Relaxed structures: InGa2Al5N8

In InGa2Al5N8, one In atom in 4 was replaced by Cd or Sn. All runs used one cell of 64 atoms, in which the atoms and the lattice relaxed.

InGa2Al5N8 (P3m1), relaxed in r2SCAN (our DFT code):
{"group": "P3m1", "cell": {"a": 3.173, "c": 20.653}, "sites": [["Al", "1a", 0, 0, 0.129], ["Al", "1a", 0, 0, 0.6201], ["Al", "1c", "2/3", "1/3", 0.0093], ["Al", "1c", "2/3", "1/3", 0.5004], ["Al", "1c", "2/3", "1/3", 0.7396], ["Ga", "1a", 0, 0, 0.3778], ["Ga", "1c", "2/3", "1/3", 0.252], ["In", "1a", 0, 0, 0.8757], ["N", "1a", 0, 0, 0.2205], ["N", "1a", 0, 0, 0.4727], ["N", "1a", 0, 0, 0.7116], ["N", "1a", 0, 0, 0.9819], ["N", "1c", "2/3", "1/3", 0.1009], ["N", "1c", "2/3", "1/3", 0.3466], ["N", "1c", "2/3", "1/3", 0.5919], ["N", "1c", "2/3", "1/3", 0.8301]]}

InGa2Al5N8 (P3m1), relaxed in PBEsol (our DFT code):
{"group": "P3m1", "cell": {"a": 3.176, "c": 20.654}, "sites": [["Al", "1a", 0, 0, 0.3799], ["Al", "1a", 0, 0, 0.8712], ["Al", "1b", "1/3", "2/3", 0.2603], ["Al", "1b", "1/3", "2/3", 0.4997], ["Al", "1b", "1/3", "2/3", 0.9909], ["Ga", "1a", 0, 0, 0.6223], ["Ga", "1b", "1/3", "2/3", 0.748], ["In", "1a", 0, 0, 0.1241], ["N", "1a", 0, 0, 0.0183], ["N", "1a", 0, 0, 0.2882], ["N", "1a", 0, 0, 0.5274], ["N", "1a", 0, 0, 0.7794], ["N", "1b", "1/3", "2/3", 0.1696], ["N", "1b", "1/3", "2/3", 0.408], ["N", "1b", "1/3", "2/3", 0.6534], ["N", "1b", "1/3", "2/3", 0.8992]]}

InGa2Al5N8 (P3m1), relaxed in GAM (VASP):
{"group": "P3m1", "cell": {"a": 3.21, "c": 20.861}, "sites": [["Al", "1a", 0, 0, 0.3789], ["Al", "1a", 0, 0, 0.8725], ["Al", "1c", "2/3", "1/3", 0.2606], ["Al", "1c", "2/3", "1/3", 0.4978], ["Al", "1c", "2/3", "1/3", 0.991], ["Ga", "1a", 0, 0, 0.6212], ["Ga", "1c", "2/3", "1/3", 0.7493], ["In", "1a", 0, 0, 0.1254], ["N", "1a", 0, 0, 0.0181], ["N", "1a", 0, 0, 0.288], ["N", "1a", 0, 0, 0.5251], ["N", "1a", 0, 0, 0.7815], ["N", "1c", "2/3", "1/3", 0.1704], ["N", "1c", "2/3", "1/3", 0.4068], ["N", "1c", "2/3", "1/3", 0.6533], ["N", "1c", "2/3", "1/3", 0.9]]}

InGa2Al5N8 (P3m1), relaxed in r2SCAN+SOC (our DFT code):
{"group": "P3m1", "cell": {"a": 3.173, "c": 20.653}, "sites": [["Al", "1a", 0, 0, 0.3799], ["Al", "1a", 0, 0, 0.871], ["Al", "1c", "2/3", "1/3", 0.2604], ["Al", "1c", "2/3", "1/3", 0.4996], ["Al", "1c", "2/3", "1/3", 0.9907], ["Ga", "1a", 0, 0, 0.6222], ["Ga", "1c", "2/3", "1/3", 0.748], ["In", "1a", 0, 0, 0.1243], ["N", "1a", 0, 0, 0.0182], ["N", "1a", 0, 0, 0.2884], ["N", "1a", 0, 0, 0.5273], ["N", "1a", 0, 0, 0.7795], ["N", "1c", "2/3", "1/3", 0.1699], ["N", "1c", "2/3", "1/3", 0.4081], ["N", "1c", "2/3", "1/3", 0.6534], ["N", "1c", "2/3", "1/3", 0.8991]]}

InGa2Al5N8 (P3m1), relaxed in HSE06 (our DFT code):
{"group": "P3m1", "cell": {"a": 3.172, "c": 20.598}, "sites": [["Al", "1a", 0, 0, 0.3797], ["Al", "1a", 0, 0, 0.8713], ["Al", "1c", "2/3", "1/3", 0.2602], ["Al", "1c", "2/3", "1/3", 0.4994], ["Al", "1c", "2/3", "1/3", 0.991], ["Ga", "1a", 0, 0, 0.6223], ["Ga", "1c", "2/3", "1/3", 0.7482], ["In", "1a", 0, 0, 0.1246], ["N", "1a", 0, 0, 0.0186], ["N", "1a", 0, 0, 0.2881], ["N", "1a", 0, 0, 0.5272], ["N", "1a", 0, 0, 0.7796], ["N", "1c", "2/3", "1/3", 0.1694], ["N", "1c", "2/3", "1/3", 0.4078], ["N", "1c", "2/3", "1/3", 0.6534], ["N", "1c", "2/3", "1/3", 0.8993]]}

Cd substituting for In in InGa2Al5N8 (P3m1), 1 in 4, relaxed in r2SCAN (our DFT code):
{"group": "P3m1", "cell": {"a": 6.328, "c": 20.741}, "sites": [["Al", "1a", 0, 0, 0.1288], ["Al", "1a", 0, 0, 0.6192], ["Al", "1b", "1/3", "2/3", 0.0098], ["Al", "1b", "1/3", "2/3", 0.4998], ["Al", "1b", "1/3", "2/3", 0.7385], ["Al", "3d", 0.0003, 0.5001, 0.6192], ["Al", "3d", 0.3326, 0.1663, 0.0106], ["Al", "3d", 0.3332, 0.1666, 0.7383], ["Al", "3d", 0.3334, 0.1667, 0.4999], ["Al", "3d", 0.5001, 0.0003, 0.1299], ["Cd", "1a", 0, 0, 0.8818], ["Ga", "1a", 0, 0, 0.3777], ["Ga", "1b", "1/3", "2/3", 0.2526], ["Ga", "3d", 0.3329, 0.1665, 0.2522], ["Ga", "3d", 0.5001, 0.0002, 0.3777], ["In", "3d", 0.5002, 0.0003, 0.8763], ["N", "1a", 0, 0, 0.2204], ["N", "1a", 0, 0, 0.4723], ["N", "1a", 0, 0, 0.7104], ["N", "1a", 0, 0, 0.9875], ["N", "1b", "1/3", "2/3", 0.1012], ["N", "1b", "1/3", "2/3", 0.3467], ["N", "1b", "1/3", "2/3", 0.5909], ["N", "1b", "1/3", "2/3", 0.8296], ["N", "3d", 0.0004, 0.5002, 0.221], ["N", "3d", 0.0006, 0.5003, 0.7104], ["N", "3d", 0.3332, 0.1666, 0.3465], ["N", "3d", 0.3334, 0.1667, 0.5911], ["N", "3d", 0.3353, 0.1676, 0.1019], ["N", "3d", 0.3358, 0.1679, 0.8286], ["N", "3d", 0.5, 0.0001, 0.4722], ["N", "3d", 0.5002, 0.0003, 0.9818]]}

Cd substituting for In in InGa2Al5N8 (P3m1), 1 in 4, relaxed in PBEsol (our DFT code):
{"group": "P3m1", "cell": {"a": 6.334, "c": 20.74}, "sites": [["Al", "1a", 0, 0, 0.1286], ["Al", "1a", 0, 0, 0.6192], ["Al", "1b", "1/3", "2/3", 0.0095], ["Al", "1b", "1/3", "2/3", 0.4997], ["Al", "1b", "1/3", "2/3", 0.7387], ["Al", "3d", 0.0003, 0.5001, 0.6193], ["Al", "3d", 0.3327, 0.1663, 0.0103], ["Al", "3d", 0.3332, 0.1666, 0.7385], ["Al", "3d", 0.3334, 0.1667, 0.4998], ["Al", "3d", 0.5001, 0.0003, 0.1297], ["Cd", "1a", 0, 0, 0.882], ["Ga", "1a", 0, 0, 0.3776], ["Ga", "1b", "1/3", "2/3", 0.2525], ["Ga", "3d", 0.3329, 0.1664, 0.2522], ["Ga", "3d", 0.5001, 0.0002, 0.3776], ["In", "3d", 0.5002, 0.0004, 0.8765], ["N", "1a", 0, 0, 0.2204], ["N", "1a", 0, 0, 0.4722], ["N", "1a", 0, 0, 0.7106], ["N", "1a", 0, 0, 0.987], ["N", "1b", "1/3", "2/3", 0.101], ["N", "1b", "1/3", "2/3", 0.3467], ["N", "1b", "1/3", "2/3", 0.5911], ["N", "1b", "1/3", "2/3", 0.8299], ["N", "3d", 0.0004, 0.5002, 0.2211], ["N", "3d", 0.0006, 0.5003, 0.7107], ["N", "3d", 0.3332, 0.1666, 0.3465], ["N", "3d", 0.3334, 0.1667, 0.5912], ["N", "3d", 0.3348, 0.1674, 0.8291], ["N", "3d", 0.3353, 0.1676, 0.1017], ["N", "3d", 0.5, 0.0001, 0.4722], ["N", "3d", 0.5002, 0.0003, 0.9815]]}

Cd substituting for In in InGa2Al5N8 (P3m1), 1 in 4, relaxed in GAM (VASP):
{"group": "P3m1", "cell": {"a": 6.404, "c": 20.961}, "sites": [["Al", "1a", 0, 0, 0.127], ["Al", "1a", 0, 0, 0.6201], ["Al", "1b", "1/3", "2/3", 0.0095], ["Al", "1b", "1/3", "2/3", 0.5015], ["Al", "1b", "1/3", "2/3", 0.7383], ["Al", "3d", 0.0003, 0.5001, 0.62], ["Al", "3d", 0.3324, 0.1662, 0.0102], ["Al", "3d", 0.3334, 0.1667, 0.5016], ["Al", "3d", 0.3335, 0.1668, 0.7382], ["Al", "3d", 0.5003, 0.0005, 0.1286], ["Cd", "1a", 0, 0, 0.8811], ["Ga", "1a", 0, 0, 0.3787], ["Ga", "1b", "1/3", "2/3", 0.2512], ["Ga", "3d", 0.3327, 0.1663, 0.2509], ["Ga", "3d", 0.5001, 0.0001, 0.3787], ["In", "3d", 0, 0.5, 0.8755], ["N", "1a", 0, 0, 0.2183], ["N", "1a", 0, 0, 0.4745], ["N", "1a", 0, 0, 0.7108], ["N", "1a", 0, 0, 0.988], ["N", "1b", "1/3", "2/3", 0.1003], ["N", "1b", "1/3", "2/3", 0.3468], ["N", "1b", "1/3", "2/3", 0.5922], ["N", "1b", "1/3", "2/3", 0.8291], ["N", "3d", 0.0003, 0.5002, 0.2192], ["N", "3d", 0.0008, 0.5004, 0.7106], ["N", "3d", 0.3332, 0.1666, 0.3466], ["N", "3d", 0.3333, 0.1667, 0.5923], ["N", "3d", 0.3357, 0.1678, 0.1009], ["N", "3d", 0.3381, 0.1691, 0.8279], ["N", "3d", 0.5, 0.0001, 0.4745], ["N", "3d", 0.5001, 0.0002, 0.9819]]}

Cd substituting for In in InGa2Al5N8 (P3m1), 1 in 4, relaxed in r2SCAN+SOC (our DFT code):
{"group": "P3m1", "cell": {"a": 6.328, "c": 20.739}, "sites": [["Al", "1a", 0, 0, 0.1288], ["Al", "1a", 0, 0, 0.6192], ["Al", "1b", "1/3", "2/3", 0.0098], ["Al", "1b", "1/3", "2/3", 0.4998], ["Al", "1b", "1/3", "2/3", 0.7385], ["Al", "3d", 0.0003, 0.5001, 0.6192], ["Al", "3d", 0.3326, 0.1663, 0.0106], ["Al", "3d", 0.3332, 0.1666, 0.7383], ["Al", "3d", 0.3334, 0.1667, 0.4999], ["Al", "3d", 0.5001, 0.0003, 0.1299], ["Cd", "1a", 0, 0, 0.8818], ["Ga", "1a", 0, 0, 0.3777], ["Ga", "1b", "1/3", "2/3", 0.2526], ["Ga", "3d", 0.3329, 0.1665, 0.2522], ["Ga", "3d", 0.5001, 0.0002, 0.3777], ["In", "3d", 0.5002, 0.0003, 0.8763], ["N", "1a", 0, 0, 0.2204], ["N", "1a", 0, 0, 0.4723], ["N", "1a", 0, 0, 0.7104], ["N", "1a", 0, 0, 0.9875], ["N", "1b", "1/3", "2/3", 0.1011], ["N", "1b", "1/3", "2/3", 0.3467], ["N", "1b", "1/3", "2/3", 0.5909], ["N", "1b", "1/3", "2/3", 0.8296], ["N", "3d", 0.0004, 0.5002, 0.221], ["N", "3d", 0.0006, 0.5003, 0.7104], ["N", "3d", 0.3332, 0.1666, 0.3465], ["N", "3d", 0.3334, 0.1667, 0.5911], ["N", "3d", 0.3353, 0.1676, 0.1019], ["N", "3d", 0.3357, 0.1679, 0.8286], ["N", "3d", 0.5, 0.0001, 0.4722], ["N", "3d", 0.5002, 0.0003, 0.9818]]}

Cd substituting for In in InGa2Al5N8 (P3m1), 1 in 4, relaxed in HSE06 (our DFT code):
{"group": "P3m1", "cell": {"a": 6.328, "c": 20.687}, "sites": [["Al", "1a", 0, 0, 0.1285], ["Al", "1a", 0, 0, 0.6193], ["Al", "1b", "1/3", "2/3", 0.0096], ["Al", "1b", "1/3", "2/3", 0.4999], ["Al", "1b", "1/3", "2/3", 0.7387], ["Al", "3d", 0.0003, 0.5001, 0.6194], ["Al", "3d", 0.3326, 0.1663, 0.0104], ["Al", "3d", 0.3332, 0.1666, 0.7384], ["Al", "3d", 0.3334, 0.1667, 0.5001], ["Al", "3d", 0.5001, 0.0003, 0.1296], ["Cd", "1a", 0, 0, 0.8815], ["Ga", "1a", 0, 0, 0.3777], ["Ga", "1b", "1/3", "2/3", 0.2523], ["Ga", "3d", 0.3329, 0.1664, 0.252], ["Ga", "3d", 0.5001, 0.0002, 0.3776], ["In", "3d", 0.5001, 0.0002, 0.8761], ["N", "1a", 0, 0, 0.2203], ["N", "1a", 0, 0, 0.4725], ["N", "1a", 0, 0, 0.7107], ["N", "1a", 0, 0, 0.9871], ["N", "1b", "1/3", "2/3", 0.101], ["N", "1b", "1/3", "2/3", 0.3468], ["N", "1b", "1/3", "2/3", 0.5913], ["N", "1b", "1/3", "2/3", 0.8301], ["N", "3d", 0.0004, 0.5002, 0.2209], ["N", "3d", 0.0007, 0.5003, 0.7107], ["N", "3d", 0.3332, 0.1666, 0.3465], ["N", "3d", 0.3334, 0.1667, 0.5914], ["N", "3d", 0.3354, 0.1677, 0.1017], ["N", "3d", 0.3361, 0.1681, 0.829], ["N", "3d", 0.5, 0.0001, 0.4724], ["N", "3d", 0.5002, 0.0003, 0.9813]]}

Sn substituting for In in InGa2Al5N8 (P3m1), 1 in 4, relaxed in r2SCAN (our DFT code):
{"group": "P3m1", "cell": {"a": 6.339, "c": 20.728}, "sites": [["Al", "1a", 0, 0, 0.1296], ["Al", "1a", 0, 0, 0.619], ["Al", "1b", "1/3", "2/3", 0.0106], ["Al", "1b", "1/3", "2/3", 0.4998], ["Al", "1b", "1/3", "2/3", 0.7392], ["Al", "3d", 0, 0.5, 0.1299], ["Al", "3d", 0.0004, 0.5002, 0.6191], ["Al", "3d", 0.3334, 0.1667, 0.4999], ["Al", "3d", 0.3339, 0.167, 0.0107], ["Al", "3d", 0.3339, 0.167, 0.7376], ["Ga", "1a", 0, 0, 0.3777], ["Ga", "1b", "1/3", "2/3", 0.2525], ["Ga", "3d", 0.3332, 0.1666, 0.2524], ["Ga", "3d", 0.5, 0.0001, 0.3777], ["In", "3d", 0.001, 0.5005, 0.8769], ["N", "1a", 0, 0, 0.2211], ["N", "1a", 0, 0, 0.4725], ["N", "1a", 0, 0, 0.7105], ["N", "1a", 0, 0, 0.9831], ["N", "1b", "1/3", "2/3", 0.102], ["N", "1b", "1/3", "2/3", 0.3469], ["N", "1b", "1/3", "2/3", 0.5911], ["N", "1b", "1/3", "2/3", 0.8294], ["N", "3d", 0.0001, 0.5, 0.2212], ["N", "3d", 0.0002, 0.5001, 0.7105], ["N", "3d", 0.3307, 0.1654, 0.8288], ["N", "3d", 0.3333, 0.1666, 0.3469], ["N", "3d", 0.3333, 0.1667, 0.5913], ["N", "3d", 0.3337, 0.1668, 0.102], ["N", "3d", 0.5, 0.0001, 0.4725], ["N", "3d", 0.5001, 0.0002, 0.9831], ["Sn", "1a", 0, 0, 0.8734]]}

Sn substituting for In in InGa2Al5N8 (P3m1), 1 in 4, relaxed in PBEsol (our DFT code):
{"group": "P3m1", "cell": {"a": 6.347, "c": 20.721}, "sites": [["Al", "1a", 0, 0, 0.1295], ["Al", "1a", 0, 0, 0.6191], ["Al", "1b", "1/3", "2/3", 0.0104], ["Al", "1b", "1/3", "2/3", 0.4997], ["Al", "1b", "1/3", "2/3", 0.7394], ["Al", "3d", 0, 0.5, 0.1296], ["Al", "3d", 0.0004, 0.5002, 0.6192], ["Al", "3d", 0.3334, 0.1667, 0.4998], ["Al", "3d", 0.3339, 0.1669, 0.7378], ["Al", "3d", 0.334, 0.167, 0.0102], ["Ga", "1a", 0, 0, 0.3777], ["Ga", "1b", "1/3", "2/3", 0.2524], ["Ga", "3d", 0.3333, 0.1667, 0.2524], ["Ga", "3d", 0.5, 0, 0.3776], ["In", "3d", 0.001, 0.5005, 0.8771], ["N", "1a", 0, 0, 0.2212], ["N", "1a", 0, 0, 0.4725], ["N", "1a", 0, 0, 0.7108], ["N", "1a", 0, 0, 0.982], ["N", "1b", "1/3", "2/3", 0.1019], ["N", "1b", "1/3", "2/3", 0.3469], ["N", "1b", "1/3", "2/3", 0.5912], ["N", "1b", "1/3", "2/3", 0.8298], ["N", "3d", 0, 0.5, 0.2213], ["N", "3d", 0.0002, 0.5001, 0.7107], ["N", "3d", 0.3307, 0.1653, 0.8293], ["N", "3d", 0.3333, 0.1666, 0.3469], ["N", "3d", 0.3333, 0.1667, 0.5914], ["N", "3d", 0.3334, 0.1667, 0.1018], ["N", "3d", 0.5, 0, 0.9829], ["N", "3d", 0.5, 0.0001, 0.4724], ["Sn", "1a", 0, 0, 0.8738]]}

Sn substituting for In in InGa2Al5N8 (P3m1), 1 in 4, relaxed in GAM (VASP):
{"group": "P3m1", "cell": {"a": 6.414, "c": 20.947}, "sites": [["Al", "1a", 0, 0, 0.1279], ["Al", "1a", 0, 0, 0.6201], ["Al", "1b", "1/3", "2/3", 0.0101], ["Al", "1b", "1/3", "2/3", 0.5016], ["Al", "1b", "1/3", "2/3", 0.7391], ["Al", "3d", 0.0003, 0.5001, 0.6201], ["Al", "3d", 0.3334, 0.1667, 0.5017], ["Al", "3d", 0.3339, 0.167, 0.7378], ["Al", "3d", 0.334, 0.167, 0.0101], ["Al", "3d", 0.5, 0, 0.1283], ["Ga", "1a", 0, 0, 0.3787], ["Ga", "1b", "1/3", "2/3", 0.2509], ["Ga", "3d", 0.3332, 0.1666, 0.2508], ["Ga", "3d", 0.5, 0, 0.3787], ["In", "3d", 0.0017, 0.5009, 0.8762], ["N", "1a", 0, 0, 0.2189], ["N", "1a", 0, 0, 0.4748], ["N", "1a", 0, 0, 0.7111], ["N", "1a", 0, 0, 0.9834], ["N", "1b", "1/3", "2/3", 0.1009], ["N", "1b", "1/3", "2/3", 0.3468], ["N", "1b", "1/3", "2/3", 0.5926], ["N", "1b", "1/3", "2/3", 0.8287], ["N", "3d", 0, 0.5, 0.2191], ["N", "3d", 0.3305, 0.1652, 0.8286], ["N", "3d", 0.3333, 0.1666, 0.3468], ["N", "3d", 0.3333, 0.1666, 0.5927], ["N", "3d", 0.3337, 0.1669, 0.1008], ["N", "3d", 0.5, 0, 0.4748], ["N", "3d", 0.5, 0.0001, 0.711], ["N", "3d", 0.5001, 0.0002, 0.9832], ["Sn", "1a", 0, 0, 0.8725]]}

Sn substituting for In in InGa2Al5N8 (P3m1), 1 in 4, relaxed in r2SCAN+SOC (our DFT code):
{"group": "P3m1", "cell": {"a": 6.339, "c": 20.728}, "sites": [["Al", "1a", 0, 0, 0.1296], ["Al", "1a", 0, 0, 0.619], ["Al", "1b", "1/3", "2/3", 0.0106], ["Al", "1b", "1/3", "2/3", 0.4998], ["Al", "1b", "1/3", "2/3", 0.7393], ["Al", "3d", 0.0004, 0.5002, 0.6191], ["Al", "3d", 0.3334, 0.1667, 0.4999], ["Al", "3d", 0.3339, 0.167, 0.0107], ["Al", "3d", 0.334, 0.167, 0.7377], ["Al", "3d", 0.5, 0, 0.1299], ["Ga", "1a", 0, 0, 0.3777], ["Ga", "1b", "1/3", "2/3", 0.2525], ["Ga", "3d", 0.3332, 0.1666, 0.2524], ["Ga", "3d", 0.5, 0.0001, 0.3777], ["In", "3d", 0.001, 0.5005, 0.8769], ["N", "1a", 0, 0, 0.221], ["N", "1a", 0, 0, 0.4725], ["N", "1a", 0, 0, 0.7105], ["N", "1a", 0, 0, 0.9832], ["N", "1b", "1/3", "2/3", 0.102], ["N", "1b", "1/3", "2/3", 0.3469], ["N", "1b", "1/3", "2/3", 0.5911], ["N", "1b", "1/3", "2/3", 0.8294], ["N", "3d", 0.0001, 0.5, 0.2212], ["N", "3d", 0.0003, 0.5001, 0.7105], ["N", "3d", 0.3308, 0.1654, 0.8288], ["N", "3d", 0.3333, 0.1666, 0.3469], ["N", "3d", 0.3333, 0.1667, 0.5913], ["N", "3d", 0.3337, 0.1669, 0.102], ["N", "3d", 0.5, 0.0001, 0.4725], ["N", "3d", 0.5001, 0.0002, 0.9831], ["Sn", "1a", 0, 0, 0.8734]]}
